Relaxed structures: Nb2Pd9Zn

One point defect at a time was put into Nb2Pd9Zn: Zn-on-Nb antisite; Pd-on-Nb antisite; O interstitial. The perfect cell has 24 atoms. Its lattice was held, and the atoms relaxed.

Nb2Pd9Zn (P4/mmm), relaxed in r2SCAN:
{"group": "P4/mmm", "cell": {"a": 3.92, "c": 11.75}, "sites": [["Nb", "2g", 0, 0, 0.3246], ["Pd", "1c", 0.5, 0.5, 0], ["Pd", "2e", 0, 0.5, 0.5], ["Pd", "2h", 0.5, 0.5, 0.3355], ["Pd", "4i", 0, 0.5, 0.1682], ["Zn", "1a", 0, 0, 0]]}

Nb2Pd9Zn (P4/mmm), relaxed in PBEsol:
{"group": "P4/mmm", "cell": {"a": 3.895, "c": 11.662}, "sites": [["Nb", "2g", 0, 0, 0.3249], ["Pd", "1c", 0.5, 0.5, 0], ["Pd", "2e", 0, 0.5, 0.5], ["Pd", "2h", 0.5, 0.5, 0.3351], ["Pd", "4i", 0, 0.5, 0.1682], ["Zn", "1a", 0, 0, 0]]}

A neutral Zn-on-Nb antisite in Nb2Pd9Zn (P4/mmm), 24-atom cell, relaxed in r2SCAN:
{"group": "I4mm", "cell": {"a": 5.544, "c": 23.5}, "sites": [["Nb", "2a", 0, 0, 0.3369], ["Nb", "2a", 0, 0, 0.6599], ["Nb", "2a", 0, 0, 0.8338], ["Pd", "4b", 0, 0.5, 0.1679], ["Pd", "4b", 0, 0.5, 0.3327], ["Pd", "4b", 0, 0.5, 0.4995], ["Pd", "8c", 0.2494, 0.2494, 0.7507], ["Pd", "8c", 0.2496, 0.2496, 0.5841], ["Pd", "8c", 0.2496, 0.2496, 0.4156], ["Zn", "2a", 0, 0, 0.0003], ["Zn", "2a", 0, 0, 0.1635], ["Zn", "2a", 0, 0, 0.5038]]}

A neutral Zn-on-Nb antisite in Nb2Pd9Zn (P4/mmm), 24-atom cell, relaxed in PBEsol:
{"group": "I4mm", "cell": {"a": 5.508, "c": 23.323}, "sites": [["Nb", "2a", 0, 0, 0.3368], ["Nb", "2a", 0, 0, 0.6608], ["Nb", "2a", 0, 0, 0.8338], ["Pd", "4b", 0, 0.5, 0.1675], ["Pd", "4b", 0, 0.5, 0.3329], ["Pd", "4b", 0, 0.5, 0.4997], ["Pd", "8c", 0.2494, 0.2494, 0.7505], ["Pd", "8c", 0.2494, 0.2494, 0.5839], ["Pd", "8c", 0.2497, 0.2497, 0.4158], ["Zn", "2a", 0, 0, 0.0006], ["Zn", "2a", 0, 0, 0.1637], ["Zn", "2a", 0, 0, 0.5031]]}

A neutral Pd-on-Nb antisite in Nb2Pd9Zn (P4/mmm), 24-atom cell, relaxed in r2SCAN:
{"group": "I4mm", "cell": {"a": 5.544, "c": 23.5}, "sites": [["Nb", "2a", 0, 0, 0.3376], ["Nb", "2a", 0, 0, 0.6601], ["Nb", "2a", 0, 0, 0.8332], ["Pd", "2a", 0, 0, 0.1654], ["Pd", "4b", 0, 0.5, 0.1677], ["Pd", "4b", 0, 0.5, 0.3332], ["Pd", "4b", 0, 0.5, 0.499], ["Pd", "8c", 0.248, 0.248, 0.5829], ["Pd", "8c", 0.2488, 0.2488, 0.7516], ["Pd", "8c", 0.2497, 0.2497, 0.4157], ["Zn", "2a", 0, 0, 0.5032], ["Zn", "2a", 0, 0, 0.9997]]}

A neutral Pd-on-Nb antisite in Nb2Pd9Zn (P4/mmm), 24-atom cell, relaxed in PBEsol:
{"group": "I4mm", "cell": {"a": 5.508, "c": 23.323}, "sites": [["Nb", "2a", 0, 0, 0.3372], ["Nb", "2a", 0, 0, 0.6609], ["Nb", "2a", 0, 0, 0.8334], ["Pd", "2a", 0, 0, 0.1653], ["Pd", "4b", 0, 0.5, 0.1674], ["Pd", "4b", 0, 0.5, 0.3333], ["Pd", "4b", 0, 0.5, 0.4992], ["Pd", "8c", 0.2482, 0.2482, 0.5829], ["Pd", "8c", 0.249, 0.249, 0.7514], ["Pd", "8c", 0.2497, 0.2497, 0.4159], ["Zn", "2a", 0, 0, 0.5027], ["Zn", "2a", 0, 0, 0]]}

A neutral O interstitial in Nb2Pd9Zn (P4/mmm), 24-atom cell, relaxed in r2SCAN:
25
Lattice="-3.9199 3.9199 0 -3.9199 -3.9199 0 3.9199 0 11.7502" pbc="T T T"
Pd -3.92 2.038 1.685
Pd -3.92 -1.882 1.845
Pd -5.88 0.078 1.913
Pd -1.96 0.078 1.913
Nb -3.92 0.058 3.732
Nb 0 0.099 3.732
Pd -2.195 -1.882 3.904
Pd -1.725 2.038 3.904
O -3.92 2.038 4.095
Pd -1.96 -3.841 5.888
Pd -1.96 0.078 5.888
Pd -3.92 -1.882 5.955
Pd 0 -1.882 6.214
Pd -2.043 -1.882 7.895
Pd -1.877 2.038 7.895
Nb -3.92 0.052 7.953
Nb 0 0.104 7.953
Pd 0 -1.882 9.739
Pd -1.96 0.078 9.787
Pd 1.96 0.078 9.787
Pd 0 2.038 9.862
Zn 0 -3.825 11.698
Pd -1.895 -1.882 11.692
Pd 1.895 -1.882 11.692
Zn 0 0.062 11.698

A neutral O interstitial in Nb2Pd9Zn (P4/mmm), 24-atom cell, relaxed in PBEsol:
25
Lattice="-3.8947 3.8947 0 -3.8947 -3.8947 0 3.8947 0 11.6616" pbc="T T T"
Pd -3.895 2.025 1.688
Pd -3.895 -1.869 1.839
Pd -5.842 0.078 1.897
Pd -1.947 0.078 1.897
Nb -3.895 0.049 3.72
Nb 0 0.107 3.72
Pd -2.162 -1.869 3.867
Pd -1.733 2.025 3.867
O -3.895 2.025 4.059
Pd -1.947 -3.817 5.844
Pd -1.947 0.078 5.844
Pd -3.895 -1.869 5.9
Pd 0 -1.869 6.144
Pd -2.021 -1.869 7.834
Pd -1.874 2.025 7.834
Nb -3.895 0.056 7.888
Nb 0 0.1 7.888
Pd 0 -1.869 9.673
Pd -1.947 0.078 9.714
Pd 1.947 0.078 9.714
Pd 0 2.025 9.779
Zn 0 -3.803 11.613
Pd -1.89 -1.869 11.607
Pd 1.89 -1.869 11.607
Zn 0 0.064 11.613
